Relaxed structures: Hf3TiSi2C6

In Hf3TiSi2C6, one Si atom in 6 was replaced by B or Al. All runs used one cell of 36 atoms, in which the atoms and the lattice relaxed.

B substituting for Si in Hf3TiSi2C6 (P31m), 1 in 6, relaxed in LDA (VASP):
36
Lattice="0.0022 -6.2394 -4.6134 -5.3938 -3.0993 4.5898 -5.344 3.0732 -4.5515" pbc="T T T"
Hf -7.093 -4.148 -7.271
Hf -5.352 -1.116 -7.272
Hf -3.523 -4.262 -7.123
C -7.052 -4.064 -4.998
C -5.415 -1.112 -4.979
C -3.835 -4.219 -4.925
Ti -8.825 -5.185 -4.828
Ti -3.584 -2.095 -4.804
Si -5.5 -5.199 -4.717
Si -5.304 0.847 -4.709
Si -7.106 -2.123 -4.645
B -2.601 -4.865 -4.475
C -1.851 -5.142 -3.291
C -5.355 -5.164 -2.86
C -7.139 -2.106 -2.819
C -5.339 0.992 -2.827
C -8.888 -5.249 -2.66
C -3.597 -2.095 -2.725
Hf -5.367 -7.219 -2.452
Hf -7.1 -4.143 -2.451
Hf -5.397 -1.047 -2.469
Hf -3.588 -4.172 -2.434
Hf -8.919 -1.115 -2.423
Hf -1.742 -1.092 -2.443
C -4.946 -6.964 -0.342
C -3.533 -4.211 -0.282
C -7.022 -4.094 -0.267
C -1.737 -1.556 -0.335
C -8.928 -1.255 -0.257
C -5.522 -0.949 -0.277
Ti -3.592 -2.123 -0.159
Si -5.266 -5.119 -0.055
Si -7.137 -2.098 0.005
C -5.352 -5.219 1.809
C -7.108 -2.114 1.877
C -3.563 -2.076 1.954

Al substituting for Si in Hf3TiSi2C6 (P31m), 1 in 6, relaxed in LDA (VASP):
{"group": "R3", "cell": {"a": 10.69, "c": 13.834}, "sites": [["Al", "3a", 0, 0, 0.9126], ["C", "3a", 0, 0, 0.0814], ["C", "3a", 0, 0, 0.4307], ["C", "3a", 0, 0, 0.7685], ["C", "9b", 0.0009, 0.3305, 0.4285], ["C", "9b", 0.0016, 0.6674, 0.085], ["C", "9b", 0.2066, 0.4294, 0.5794], ["C", "9b", 0.2132, 0.0952, 0.2424], ["C", "9b", 0.2151, 0.102, 0.5796], ["Hf", "9b", 0.216, 0.4408, 0.736], ["Hf", "9b", 0.218, 0.1063, 0.4015], ["Hf", "9b", 0.2187, 0.1074, 0.7404], ["Si", "3a", 0, 0, 0.2194], ["Si", "3a", 0, 0, 0.5643], ["Si", "9b", 0.0075, 0.3372, 0.2292], ["Ti", "9b", 0.0033, 0.668, 0.2358]]}
